Relaxed structures: NaBr

In NaBr, one Na atom in 16 was replaced by Li, Hg or Pb. All runs used one cell of 32 atoms, in which the atoms and the lattice relaxed.

Li substituting for Na in NaBr (Fm-3m), 1 in 16, relaxed in PBEsol (VASP):
{"group": "Im-3m", "cell": {"a": 11.803}, "sites": [["Br", "8c", 0.25, 0.25, 0.25], ["Br", "12d", 0, 0.25, 0.5], ["Br", "12e", 0, 0, 0.241], ["Li", "2a", 0, 0, 0], ["Na", "6b", 0, 0, 0.5], ["Na", "24h", 0, 0.2488, 0.2488]]}

Hg substituting for Na in NaBr (Fm-3m), 1 in 16, spin-polarized, relaxed in PBEsol (VASP):
{"group": "Im-3m", "cell": {"a": 11.909}, "sites": [["Br", "8c", 0.25, 0.25, 0.25], ["Br", "12d", 0, 0.25, 0.5], ["Br", "12e", 0, 0, 0.2564], ["Hg", "2a", 0, 0, 0], ["Na", "6b", 0, 0, 0.5], ["Na", "24h", 0, 0.2504, 0.2504]]}

Pb substituting for Na in NaBr (Fm-3m), 1 in 16, spin-polarized, relaxed in PBEsol (VASP):
{"group": "Im-3m", "cell": {"a": 11.995}, "sites": [["Br", "8c", 0.25, 0.25, 0.25], ["Br", "12d", 0, 0.25, 0.5], ["Br", "12e", 0, 0, 0.2607], ["Na", "6b", 0, 0, 0.5], ["Na", "24h", 0, 0.2523, 0.2523], ["Pb", "2a", 0, 0, 0]]}
